Relaxed structures: MgTe

In MgTe, one Te atom in 18 was replaced by Sb or I. All runs used one cell of 36 atoms, in which the atoms and the lattice relaxed.

I substituting for Te in MgTe (P63mc), 1 in 18, relaxed in PBEsol (VASP):
{"group": "R3m", "cell": {"a": 13.833, "c": 21.978}, "sites": [["I", "3a", 0, 0, 0.0119], ["Mg", "3a", 0, 0, 0.2212], ["Mg", "3a", 0, 0, 0.5565], ["Mg", "3a", 0, 0, 0.8736], ["Mg", "9b", 0.2151, 0.4302, 0.7212], ["Mg", "9b", 0.2203, 0.1101, 0.3888], ["Mg", "9b", 0.2215, 0.443, 0.3873], ["Mg", "18c", 0.001, 0.3322, 0.2198], ["Te", "3a", 0, 0, 0.3478], ["Te", "3a", 0, 0, 0.6841], ["Te", "9b", 0.2205, 0.1103, 0.1802], ["Te", "9b", 0.2206, 0.4412, 0.515], ["Te", "9b", 0.2209, 0.1104, 0.5155], ["Te", "18c", 0.0027, 0.3357, 0.0138]]}
